Relaxed structures: Cu2GaAlO4

In Cu2GaAlO4, one Ga atom in 4 was replaced by Si or Sn. All runs used one cell of 32 atoms, in which the atoms and the lattice relaxed.

Cu2GaAlO4 (P-3m1), relaxed in vdW-DF (SIESTA):
{"group": "P-3m1", "cell": {"a": 2.984, "c": 11.687}, "sites": [["Al", "1b", 0, 0, 0.5], ["Cu", "2d", "1/3", "2/3", 0.7462], ["Ga", "1a", 0, 0, 0], ["O", "2d", "1/3", "2/3", 0.5822], ["O", "2d", "1/3", "2/3", 0.9096]]}

Si substituting for Ga in Cu2GaAlO4 (P-3m1), 1 in 4, relaxed in r2SCAN (VASP):
{"group": "P-3m1", "cell": {"a": 5.764, "c": 11.497}, "sites": [["Al", "1b", 0, 0, 0.5], ["Al", "3f", 0, 0.5, 0.5], ["Cu", "2d", "1/3", "2/3", 0.746], ["Cu", "6i", 0.1619, 0.3238, 0.2535], ["Ga", "3e", 0, 0.5, 0], ["O", "2d", "1/3", "2/3", 0.5828], ["O", "2d", "1/3", "2/3", 0.9121], ["O", "6i", 0.1524, 0.3049, 0.0864], ["O", "6i", 0.1667, 0.3333, 0.417], ["Si", "1a", 0, 0, 0]]}

Si substituting for Ga in Cu2GaAlO4 (P-3m1), 1 in 4, relaxed in vdW-DF (SIESTA):
{"group": "P-3m1", "cell": {"a": 5.917, "c": 11.789}, "sites": [["Al", "1b", 0, 0, 0.5], ["Al", "3f", 0, 0.5, 0.5], ["Cu", "2d", "1/3", "2/3", 0.7459], ["Cu", "6i", 0.1613, 0.3226, 0.2539], ["Ga", "3e", 0, 0.5, 0], ["O", "2d", "1/3", "2/3", 0.582], ["O", "2d", "1/3", "2/3", 0.9124], ["O", "6i", 0.1519, 0.3037, 0.0865], ["O", "6i", 0.1667, 0.3334, 0.4177], ["Si", "1a", 0, 0, 0]]}

Sn substituting for Ga in Cu2GaAlO4 (P-3m1), 1 in 4, relaxed in r2SCAN (VASP):
{"group": "P-3m1", "cell": {"a": 5.895, "c": 11.548}, "sites": [["Al", "1b", 0, 0, 0.5], ["Al", "3f", 0, 0.5, 0.5], ["Cu", "2d", "1/3", "2/3", 0.7453], ["Cu", "6i", 0.1727, 0.3453, 0.2575], ["Ga", "3e", 0, 0.5, 0], ["O", "2d", "1/3", "2/3", 0.5823], ["O", "2d", "1/3", "2/3", 0.9101], ["O", "6i", 0.1669, 0.3338, 0.4193], ["O", "6i", 0.1726, 0.3452, 0.0936], ["Sn", "1a", 0, 0, 0]]}

Sn substituting for Ga in Cu2GaAlO4 (P-3m1), 1 in 4, relaxed in vdW-DF (SIESTA):
{"group": "P-3m1", "cell": {"a": 6.064, "c": 11.833}, "sites": [["Al", "1b", 0, 0, 0.5], ["Al", "3f", 0, 0.5, 0.5], ["Cu", "2d", "1/3", "2/3", 0.7456], ["Cu", "6i", 0.1726, 0.3452, 0.2579], ["Ga", "3e", 0, 0.5, 0], ["O", "2d", "1/3", "2/3", 0.5818], ["O", "2d", "1/3", "2/3", 0.9104], ["O", "6i", 0.167, 0.3339, 0.4201], ["O", "6i", 0.1736, 0.3473, 0.0941], ["Sn", "1a", 0, 0, 0]]}
